Relaxed structures: MgCdZn2Te4

In MgCdZn2Te4, every Mg atom was replaced by Be, Ca or Hg. Each began in the structure of MgCdZn2Te4, and the atoms and the lattice relaxed within its symmetry.

MgCdZn2Te4 (P-4m2), relaxed in PBEsol:
{"group": "P-4m2", "cell": {"a": 4.419, "c": 12.605}, "sites": [["Cd", "1b", 0.5, 0.5, 0], ["Mg", "1c", 0.5, 0.5, 0.5], ["Te", "2g", 0, 0.5, 0.1353], ["Te", "2g", 0, 0.5, 0.633], ["Zn", "2e", 0, 0, 0.2508]]}

BeCdZn2Te4 (P-4m2), relaxed in PBEsol:
{"group": "P-4m2", "cell": {"a": 4.264, "c": 12.245}, "sites": [["Be", "1c", 0.5, 0.5, 0.5], ["Cd", "1b", 0.5, 0.5, 0], ["Te", "2g", 0, 0.5, 0.1452], ["Te", "2g", 0, 0.5, 0.6057], ["Zn", "2e", 0, 0, 0.2688]]}

CaCdZn2Te4 (P-4m2), relaxed in PBEsol:
{"group": "P-4m2", "cell": {"a": 4.459, "c": 13.203}, "sites": [["Ca", "1c", 0.5, 0.5, 0.5], ["Cd", "1b", 0.5, 0.5, 0], ["Te", "2g", 0, 0.5, 0.1278], ["Te", "2g", 0, 0.5, 0.6532], ["Zn", "2e", 0, 0, 0.2367]]}

HgCdZn2Te4 (P-4m2), relaxed in PBEsol:
{"group": "P-4m2", "cell": {"a": 4.437, "c": 12.588}, "sites": [["Cd", "1b", 0.5, 0.5, 0], ["Hg", "1c", 0.5, 0.5, 0.5], ["Te", "2g", 0, 0.5, 0.135], ["Te", "2g", 0, 0.5, 0.6357], ["Zn", "2e", 0, 0, 0.2499]]}
